Relaxed structures: Li2MgIn

In Li2MgIn, every Mg atom was replaced by Cu, La or Pb. Each began in the structure of Li2MgIn, and the atoms and the lattice relaxed within its symmetry.

Li2MgIn (Fm-3m), relaxed in PBEsol+D3(BJ) (Quantum ESPRESSO):
{"group": "Fm-3m", "cell": {"a": 6.455}, "sites": [["In", "4a", 0, 0, 0], ["Li", "8c", 0.25, 0.25, 0.25], ["Mg", "4b", 0, 0, 0.5]]}

Li2MgIn (Fm-3m), relaxed in r2SCAN (VASP):
{"group": "Fm-3m", "cell": {"a": 6.641}, "sites": [["In", "4a", 0, 0, 0], ["Li", "8c", 0.25, 0.25, 0.25], ["Mg", "4b", 0, 0, 0.5]]}

Li2MgIn (Fm-3m), relaxed in PBE (SIESTA):
{"group": "Fm-3m", "cell": {"a": 6.734}, "sites": [["In", "4a", 0, 0, 0], ["Li", "8c", 0.25, 0.25, 0.25], ["Mg", "4b", 0, 0, 0.5]]}

Li2CuIn (Fm-3m), relaxed in PBEsol+D3(BJ) (Quantum ESPRESSO):
{"group": "Fm-3m", "cell": {"a": 6.013}, "sites": [["Cu", "4b", 0, 0, 0.5], ["In", "4a", 0, 0, 0], ["Li", "8c", 0.25, 0.25, 0.25]]}

Li2CuIn (Fm-3m), relaxed in r2SCAN (VASP):
{"group": "Fm-3m", "cell": {"a": 6.239}, "sites": [["Cu", "4b", 0, 0, 0.5], ["In", "4a", 0, 0, 0], ["Li", "8c", 0.25, 0.25, 0.25]]}

Li2CuIn (Fm-3m), relaxed in PBE (SIESTA):
{"group": "Fm-3m", "cell": {"a": 6.298}, "sites": [["Cu", "4b", 0, 0, 0.5], ["In", "4a", 0, 0, 0], ["Li", "8c", 0.25, 0.25, 0.25]]}

Li2LaIn (Fm-3m), relaxed in PBEsol (VASP):
{"group": "Fm-3m", "cell": {"a": 7.029}, "sites": [["In", "4a", 0, 0, 0], ["La", "4b", 0, 0, 0.5], ["Li", "8c", 0.25, 0.25, 0.25]]}

Li2LaIn (Fm-3m), relaxed in PBEsol+D3(BJ) (Quantum ESPRESSO):
{"group": "Fm-3m", "cell": {"a": 6.88}, "sites": [["In", "4a", 0, 0, 0], ["La", "4b", 0, 0, 0.5], ["Li", "8c", 0.25, 0.25, 0.25]]}

Li2LaIn (Fm-3m), relaxed in r2SCAN (VASP):
{"group": "Fm-3m", "cell": {"a": 7.116}, "sites": [["In", "4a", 0, 0, 0], ["La", "4b", 0, 0, 0.5], ["Li", "8c", 0.25, 0.25, 0.25]]}

Li2LaIn (Fm-3m), relaxed in PBE (SIESTA):
{"group": "Fm-3m", "cell": {"a": 7.168}, "sites": [["In", "4a", 0, 0, 0], ["La", "4b", 0, 0, 0.5], ["Li", "8c", 0.25, 0.25, 0.25]]}

Li2PbIn (Fm-3m), unstable to distortion according to a learned potential, relaxed in PBEsol (VASP):
{"group": "Fm-3m", "cell": {"a": 6.853}, "sites": [["In", "4a", 0, 0, 0], ["Li", "8c", 0.25, 0.25, 0.25], ["Pb", "4b", 0, 0, 0.5]]}

Li2PbIn (Fm-3m), unstable to distortion according to a learned potential, relaxed in PBEsol+D3(BJ) (Quantum ESPRESSO):
{"group": "Fm-3m", "cell": {"a": 6.683}, "sites": [["In", "4a", 0, 0, 0], ["Li", "8c", 0.25, 0.25, 0.25], ["Pb", "4b", 0, 0, 0.5]]}

Li2PbIn (Fm-3m), unstable to distortion according to a learned potential, relaxed in r2SCAN (VASP):
{"group": "Fm-3m", "cell": {"a": 6.911}, "sites": [["In", "4a", 0, 0, 0], ["Li", "8c", 0.25, 0.25, 0.25], ["Pb", "4b", 0, 0, 0.5]]}

Li2PbIn (Fm-3m), unstable to distortion according to a learned potential, relaxed in PBE (SIESTA):
{"group": "Fm-3m", "cell": {"a": 7.002}, "sites": [["In", "4a", 0, 0, 0], ["Li", "8c", 0.25, 0.25, 0.25], ["Pb", "4b", 0, 0, 0.5]]}

Li2LaIn (Fm-3m), held on the lattice of Li2MgIn, relaxed in PBEsol (VASP):
{"group": "Fm-3m", "cell": {"a": 6.629}, "sites": [["In", "4a", 0, 0, 0], ["La", "4b", 0, 0, 0.5], ["Li", "8c", 0.25, 0.25, 0.25]]}

Li2LaIn (Fm-3m), held on the lattice of Li2MgIn, relaxed in PBEsol+D3(BJ) (Quantum ESPRESSO):
{"group": "Fm-3m", "cell": {"a": 6.455}, "sites": [["In", "4a", 0, 0, 0], ["La", "4b", 0, 0, 0.5], ["Li", "8c", 0.25, 0.25, 0.25]]}

Li2LaIn (Fm-3m), held on the lattice of Li2MgIn, relaxed in r2SCAN (VASP):
{"group": "Fm-3m", "cell": {"a": 6.641}, "sites": [["In", "4a", 0, 0, 0], ["La", "4b", 0, 0, 0.5], ["Li", "8c", 0.25, 0.25, 0.25]]}

Li2LaIn (Fm-3m), held on the lattice of Li2MgIn, relaxed in PBE (SIESTA):
{"group": "Fm-3m", "cell": {"a": 6.734}, "sites": [["In", "4a", 0, 0, 0], ["La", "4b", 0, 0, 0.5], ["Li", "8c", 0.25, 0.25, 0.25]]}
